Tetragonal Ta5Fe4Si4 from first principles

The starting structure is that of Nb5Cu4Si4 (I4/m), with Cu replaced by Fe, and Nb replaced by Ta.

VASP relaxed the atoms and the lattice in PBE, with PBE PAW potentials (Si, Fe_pv, Ta_pv), a 520 eV cutoff, Gaussian smearing of 0.1 eV and 8×8×8 k-points along the computed cell's own vectors. The spins are collinear and spin–orbit coupling is left out, so no moment has an orbital part. An atom's moment is the part within a sphere round it, so the atoms' moments needn't add up to the cell's.

Computing times, on virtual CPUs of a shared server
Method | k-points | Work | Runs | Total CPU time
PBE (VASP) | 8×8×8 | 1 cell of 13 atoms, relaxed | 7 | 8 h
A total includes any relaxation, mostly from another method's geometry, and further runs for band edges, spin states, other properties or references, whose cells and meshes can differ.

The PBE formation energy is against the pure elements, each relaxed by the same method, and has no fitted corrections. In a test on known compounds, such values lay typically 0.05 eV per atom from measured enthalpies, and over 0.18 in one case of ten. It doesn't show whether the crystal is stable against other compounds.

Property | Method and value
Net spin moment of the 13-atom cell | PBE gives 0.00 μB
Formation energy | PBE gives −0.559 eV/atom
Volume | PBE gives 13.85 Å³ per atom

In PBE the state given has no atom with a moment of 0.1 μB or more, and no gap or one of under 0.1 eV. Its spins started with sizes of 3 μB on Fe. The crystal was first relaxed from a start with parallel spins, and two other patterns of signs were then tried at that geometry. Both ended with much the same moments as the first. An order that wasn't tried may lie lower. The relaxation kept the symmetry of the atoms and their starting spins. Any distortions of under 0.02 Å were then averaged out.

The crystal is tetragonal, I4/m (No. 87), with a = 10.039 Å, c = 3.573 Å. These and the sites are of the conventional cell, and the computed one has 13 atoms.

Element | Site | Position | Spin moment in PBE (μB)
Si | 8h | 0.2408, 0.4420, 0 | 0.00
Fe | 8h | 0.4025, 0.0702, 0 | 0.00
Ta | 2b | 0, 0, 1/2 | 0.00
Ta | 8h | 0.1283, 0.2022, 0 | 0.00